BaSrMg4Cu4 (Cmmm)

BaSrMg4Cu4 was modelled from CaMg2Cu2 (I4/mmm) by replacing Ca by Ba, then replacing 50% of the Ba by Sr in an ordered pattern.

Structure relaxed by r2SCAN in our DFT code. Relaxed separately: the hybrid HSE06 (our DFT code), PBEsol (our DFT code) and the machine-learned potential PET-OMat-S.

Computing times, on virtual CPUs of a shared AMD EPYC server
Method | k-points | One run
r2SCAN (our DFT code) | 6×5×6 | 77 s on 1 CPU
PBEsol (our DFT code) | 6×5×6 | 48 s on 1 CPU
revTPSS (VASP) | 6×5×6 | not given
MS0 (VASP) | 6×5×6 | not given
HSE06 (our DFT code) | 6×5×6 | 44 s on 8 CPUs
PET-OMat-S | n/a | under 1 s on 1 CPU
One run is the wall time to compute the 10-atom cell from scratch, at fixed geometry with those k-points, plus any analysis of its bands, orbitals and charges, which differs between methods.

HSE06 tends to make a metal's bands too wide and its moments too large, so a GGA is often nearer to measurement. The density of states is a broadened average over interpolated bands, and can be 20% or more from the value at the Fermi level itself.

The crystal is orthorhombic, Cmmm (No. 65), with a = 6.227 Å, b = 11.800 Å, c = 6.210 Å. Its sites are Mg 8m (1/4, 1/4, 0.247); Sr 2a (0, 0, 0); Ba 2c (0, 1/2, 1/2); Cu 4i (0, 0.3947, 0), 4j (0, 0.1072, 1/2).

At 0 K, r2SCAN finds no imaginary vibration at the zone centre. Its r2SCAN energy of mixing from BaMg2Cu2 and SrMg2Cu2 in the I4/mmm structure is +4 meV/atom.

Property | r2SCAN | HSE06 | PBEsol | PET-OMat-S
Formation energy (eV/atom) | −0.023 | −0.054 | −0.027 | −0.077
Volume per atom (Å³) | 22.81 | 23.68 | 22.10 | 23.07
Bulk modulus (GPa) | n/a | 37 | 44 | 38
Density of states within 0.4 eV of E_F (states/eV per atom) | 0.54 | 0.48 | 0.56 | n/a
Shear modulus (GPa) | n/a | 15 | 17 | 17
Debye temperature from elasticity (K) | n/a | 222 | 237 | 235

It has no band gap in r2SCAN. It has none in HSE06 either.